Relaxed structures: BeLa3CrS7

One point defect at a time was put into BeLa3CrS7: S vacancy (site 2 of 3); S vacancy (site 3 of 3); O interstitial. The perfect cell has 24 atoms. Its lattice was held, and the atoms relaxed.

BeLa3CrS7 (P63), spin-polarized, not the ground state, relaxed in HSE06:
{"group": "P6_3", "cell": {"a": 10.115, "c": 6.049}, "sites": [["Be", "2b", "1/3", "2/3", 0.101], ["Cr", "2a", 0, 0, 0.205], ["La", "6c", 0.1431, 0.7516, 0.5142], ["S", "2b", "1/3", "2/3", 0.7526], ["S", "6c", 0.0799, 0.8651, 0.9509], ["S", "6c", 0.1118, 0.5205, 0.2291]]}

BeLa3CrS7 (P63), spin-polarized, not the ground state, relaxed in PBEsol:
{"group": "P6_3", "cell": {"a": 9.973, "c": 5.942}, "sites": [["Be", "2b", "1/3", "2/3", 0.6004], ["Cr", "2a", 0, 0, 0.2096], ["La", "6c", 0.1461, 0.7569, 0.0118], ["S", "2b", "1/3", "2/3", 0.2488], ["S", "6c", 0.0819, 0.865, 0.4574], ["S", "6c", 0.1074, 0.5206, 0.7248]]}

BeLa3CrS7 (P63), spin-polarized, not the ground state, relaxed in r2SCAN+rVV10:
{"group": "P6_3", "cell": {"a": 10.088, "c": 6.006}, "sites": [["Be", "2b", "1/3", "2/3", 0.5974], ["Cr", "2a", 0, 0, 0.213], ["La", "6c", 0.1443, 0.7539, 0.0109], ["S", "2b", "1/3", "2/3", 0.2485], ["S", "6c", 0.0809, 0.8639, 0.4593], ["S", "6c", 0.1095, 0.5212, 0.7238]]}

A neutral S vacancy (site 2 of 3) in BeLa3CrS7 (P63), 24-atom cell, spin-polarized, not the ground state, relaxed in HSE06:
23
Lattice="0 0 6.0495 10.1149 0 0 -5.0574 8.7597 0" pbc="T T T"
S 5.389 6.6 0.238
S 8.318 0.756 0.289
S 1.454 1.277 0.264
S 5.117 2.957 1.472
S 0.326 7.757 1.636
S 1.447 4.523 1.728
S -1.858 5.18 1.707
Cr 5.049 8.71 1.716
Be -0.016 5.853 2.483
La 2.813 2.183 2.839
La 6.79 1.159 2.914
La 5.612 5.413 3.003
S 3.523 7.653 3.312
S -3.282 8.207 3.284
S 6.99 3.505 4.585
S 3.559 4.174 4.636
S 0.008 5.864 4.585
S 4.677 0.972 4.671
Cr 5.053 8.745 4.843
Be 5.09 2.912 5.406
La -0.575 3.492 6.027
La 2.435 6.565 6.029
La -1.905 7.52 5.99

A neutral S vacancy (site 2 of 3) in BeLa3CrS7 (P63), 24-atom cell, spin-polarized, not the ground state, relaxed in PBEsol:
23
Lattice="0 0 5.9418 9.9726 0 0 -4.9863 8.6366 0" pbc="T T T"
S 5.269 6.658 0.243
S 8.259 0.728 0.262
S 1.428 1.181 0.264
S 5.012 2.904 1.477
S 0.319 7.713 1.626
S 1.482 4.473 1.677
S -1.857 5.07 1.652
Cr 4.987 8.558 1.731
Be -0.017 5.777 2.397
La 2.709 2.104 2.834
La 6.799 1.223 2.873
La 5.48 5.323 2.937
S 3.493 7.521 3.24
S -3.253 8.007 3.231
S 0.01 5.786 4.483
S 4.648 0.93 4.582
S 6.885 3.526 4.563
S 3.458 4.124 4.59
Cr 4.991 8.585 4.713
Be 5 2.871 5.323
La -0.497 3.403 5.883
La 2.351 6.539 5.898
La -1.87 7.398 5.866

A neutral S vacancy (site 2 of 3) in BeLa3CrS7 (P63), 24-atom cell, spin-polarized, not the ground state, relaxed in r2SCAN:
23
Lattice="0 0 6.0446 10.1409 0 0 -5.0705 8.7823 0" pbc="T T T"
S 1.459 1.266 0.245
S 5.398 6.652 0.224
S 8.348 0.747 0.264
S 5.116 2.963 1.488
S 0.329 7.788 1.649
S 1.454 4.532 1.73
S -1.863 5.179 1.705
Cr 5.064 8.731 1.696
Be -0.018 5.868 2.481
La 6.832 1.179 2.924
La 2.797 2.182 2.861
La 5.622 5.424 3.004
S 3.542 7.669 3.287
S -3.296 8.216 3.262
S 7 3.53 4.607
S 3.557 4.185 4.65
S 0.011 5.886 4.583
S 4.699 0.971 4.675
Cr 5.07 8.766 4.816
Be 5.094 2.918 5.419
La -0.564 3.488 6.005
La 2.438 6.586 6.03
La -1.902 7.54 5.992

A neutral S vacancy (site 2 of 3) in BeLa3CrS7 (P63), 24-atom cell, spin-polarized, not the ground state, relaxed in r2SCAN+rVV10:
23
Lattice="0 0 6.0065 10.0881 0 0 -5.044 8.7365 0" pbc="T T T"
La 2.42 6.566 0.004
S 8.295 0.751 0.228
S 1.464 1.262 0.212
S 5.368 6.61 0.195
S 5.093 2.947 1.495
S 1.457 4.507 1.737
S -1.859 5.129 1.708
S 0.318 7.77 1.659
Cr 5.038 8.686 1.657
Be -0.021 5.842 2.472
La 6.823 1.194 2.926
La 2.781 2.152 2.852
La 5.575 5.397 2.995
S 3.512 7.613 3.233
S -3.265 8.151 3.211
S 6.962 3.537 4.603
S 3.511 4.158 4.641
S 0.015 5.871 4.564
S 4.689 0.954 4.661
Cr 5.045 8.717 4.753
Be 5.06 2.904 5.398
La -0.543 3.47 5.956
La -1.899 7.494 5.967

A neutral S vacancy (site 3 of 3) in BeLa3CrS7 (P63), 24-atom cell, spin-polarized, not the ground state, relaxed in HSE06:
23
Lattice="0 0 6.0495 10.1149 0 0 -5.0574 8.7597 0" pbc="T T T"
La 2.402 6.621 0.004
S 5.408 6.75 0.16
S 8.188 0.742 0.349
S 5.083 2.999 1.603
S 1.349 4.52 1.686
S 0.287 7.733 1.684
Cr 5.078 8.714 1.653
Be 0.502 6.022 2.722
S -3.069 7.903 2.923
La 6.924 1.225 2.997
La 2.654 2.102 3.012
La 5.388 5.417 3.144
S -0.315 1.93 3.185
S 3.341 7.448 3.369
S -0.071 5.831 4.641
S 4.749 1.012 4.739
S 6.946 3.67 4.724
Cr 5.019 8.707 4.678
S 3.483 4.158 4.762
Be 5.062 2.962 5.54
La -0.491 3.202 5.844
La -1.889 7.736 5.906
S 1.598 1.332 5.951

A neutral S vacancy (site 3 of 3) in BeLa3CrS7 (P63), 24-atom cell, spin-polarized, not the ground state, relaxed in PBEsol:
23
Lattice="0 0 5.9418 9.9726 0 0 -4.9863 8.6366 0" pbc="T T T"
S 1.524 1.211 0.132
S 8.128 0.72 0.201
S 5.305 6.629 0.213
S 5.026 2.932 1.561
S 1.419 4.474 1.646
S 0.263 7.693 1.641
Cr 4.972 8.598 1.645
Be 0.532 5.972 2.64
La 2.629 2.024 2.898
La 6.855 1.237 2.957
S -0.287 1.924 3.11
La 5.285 5.333 3.052
S -3.143 7.818 3.073
S 3.361 7.406 3.17
S -0.051 5.747 4.539
Cr 4.956 8.592 4.622
S 4.661 0.962 4.653
S 6.865 3.654 4.655
S 3.368 4.089 4.664
Be 4.975 2.917 5.411
La -0.438 3.179 5.756
La -1.908 7.533 5.779
La 2.378 6.561 5.915

A neutral S vacancy (site 3 of 3) in BeLa3CrS7 (P63), 24-atom cell, spin-polarized, not the ground state, relaxed in r2SCAN:
23
Lattice="0 0 6.0446 10.1409 0 0 -5.0705 8.7823 0" pbc="T T T"
S 5.418 6.753 0.191
S 8.237 0.728 0.294
S 5.101 2.995 1.593
S 1.381 4.547 1.683
S 0.277 7.763 1.678
Cr 5.083 8.737 1.664
Be 0.499 6.042 2.704
La 6.95 1.233 2.992
La 2.659 2.101 2.986
S -3.126 7.944 3.011
La 5.4 5.429 3.127
S -0.312 1.953 3.17
S 3.39 7.495 3.322
S -0.066 5.842 4.624
S 4.757 1.009 4.729
S 6.966 3.688 4.725
Cr 5.035 8.734 4.688
S 3.479 4.162 4.75
Be 5.071 2.967 5.527
La -0.486 3.219 5.85
La -1.905 7.734 5.88
S 1.577 1.301 6.032
La 2.415 6.641 6.036

A neutral S vacancy (site 3 of 3) in BeLa3CrS7 (P63), 24-atom cell, spin-polarized, not the ground state, relaxed in r2SCAN+rVV10:
23
Lattice="0 0 6.0065 10.0881 0 0 -5.044 8.7365 0" pbc="T T T"
S 5.379 6.704 0.179
S 8.183 0.733 0.268
S 5.081 2.97 1.586
Cr 5.051 8.692 1.64
S 1.408 4.529 1.682
S 0.267 7.74 1.676
Be 0.504 6.017 2.689
La 6.922 1.235 2.99
La 2.653 2.073 2.964
S -3.108 7.889 2.987
S -0.306 1.967 3.135
La 5.363 5.397 3.096
S 3.367 7.458 3.272
S -0.071 5.806 4.599
Cr 5.008 8.694 4.646
S 4.737 0.985 4.714
S 6.938 3.69 4.709
S 3.443 4.136 4.725
Be 5.041 2.948 5.492
La -0.475 3.212 5.843
La -1.909 7.664 5.856
S 1.576 1.289 6.001
La 2.397 6.619 5.995

A neutral O interstitial in BeLa3CrS7 (P63), 24-atom cell, spin-polarized, not the ground state, relaxed in HSE06:
25
Lattice="0 0 6.0495 10.1149 0 0 -5.0574 8.7597 0" pbc="T T T"
S 8.4 0.764 0.302
S 1.538 1.168 0.295
S 5.364 6.883 0.301
S 5.061 2.938 1.514
S -1.898 5.125 1.53
S 1.574 4.564 1.694
S 0.375 7.835 1.696
Cr 0.029 0.011 1.781
Be 0.025 5.85 2.169
La 6.921 1.292 2.93
La 2.734 2.133 2.936
La 5.576 5.326 3
S -0.241 1.886 3.325
S 3.572 7.59 3.336
S -3.292 8.056 3.312
S -0.766 5.585 3.998
S 4.722 0.952 4.665
S 6.868 3.524 4.686
S 3.504 4.18 4.693
Cr 0.026 0.011 4.817
O 0.256 5.988 5.275
Be 5.028 2.894 5.459
La -0.396 3.519 5.861
La -1.731 7.487 5.889
La 2.382 6.637 6.019

A neutral O interstitial in BeLa3CrS7 (P63), 24-atom cell, spin-polarized, not the ground state, relaxed in PBEsol:
25
Lattice="0 0 5.9418 9.9726 0 0 -4.9863 8.6366 0" pbc="T T T"
S 8.281 0.777 0.253
S 1.541 1.154 0.251
S 5.279 6.767 0.253
S 4.992 2.902 1.521
S -1.888 4.992 1.587
Cr 0.031 0.012 1.719
S 1.63 4.517 1.685
S 0.352 7.784 1.678
Be 0.087 5.796 2.122
La 6.868 1.312 2.896
La 2.702 2.054 2.897
La 5.451 5.274 2.975
S -0.221 1.883 3.222
S 3.505 7.494 3.235
S -3.231 7.921 3.211
S -0.815 5.472 3.863
S 4.683 0.892 4.609
S 3.401 4.11 4.642
Cr 0.032 0.017 4.7
S 6.781 3.511 4.659
O 0.197 5.872 5.246
Be 4.945 2.84 5.378
La -0.329 3.468 5.759
La -1.745 7.34 5.793
La 2.321 6.6 5.878

A neutral O interstitial in BeLa3CrS7 (P63), 24-atom cell, spin-polarized, not the ground state, relaxed in r2SCAN:
25
Lattice="0 0 6.0446 10.1409 0 0 -5.0705 8.7823 0" pbc="T T T"
S 8.418 0.766 0.276
S 1.545 1.177 0.271
S 5.381 6.896 0.273
S 5.073 2.945 1.528
S -1.903 5.126 1.552
S 1.589 4.584 1.708
S 0.373 7.861 1.708
Cr 0.03 0.011 1.757
Be 0.04 5.871 2.18
La 6.945 1.296 2.937
La 2.737 2.135 2.942
La 5.59 5.345 3.01
S -0.243 1.898 3.296
S 3.578 7.605 3.309
S -3.293 8.076 3.282
S -0.779 5.597 3.991
S 4.74 0.946 4.676
S 6.882 3.537 4.7
S 3.503 4.186 4.705
Cr 0.027 0.012 4.785
O 0.247 5.999 5.293
Be 5.038 2.897 5.469
La -0.388 3.526 5.86
La -1.743 7.508 5.896
La 2.388 6.661 6.012

A neutral O interstitial in BeLa3CrS7 (P63), 24-atom cell, spin-polarized, not the ground state, relaxed in r2SCAN+rVV10:
25
Lattice="0 0 6.0065 10.0881 0 0 -5.044 8.7365 0" pbc="T T T"
S 8.366 0.772 0.247
S 1.551 1.179 0.244
S 5.353 6.844 0.243
S 5.046 2.932 1.531
S -1.901 5.074 1.564
Cr 0.031 0.011 1.719
S 1.606 4.57 1.716
S 0.359 7.838 1.713
Be 0.051 5.846 2.176
La 6.922 1.303 2.927
La 2.728 2.108 2.933
La 5.547 5.322 3.005
S -0.238 1.902 3.248
S -3.263 8.025 3.233
S 3.549 7.563 3.26
S -0.791 5.561 3.963
Cr 0.029 0.013 4.732
S 4.73 0.922 4.663
S 6.849 3.531 4.693
S 3.461 4.159 4.695
O 0.232 5.963 5.28
Be 5.008 2.877 5.446
La -0.362 3.507 5.829
La -1.748 7.457 5.873
La 2.366 6.646 5.97
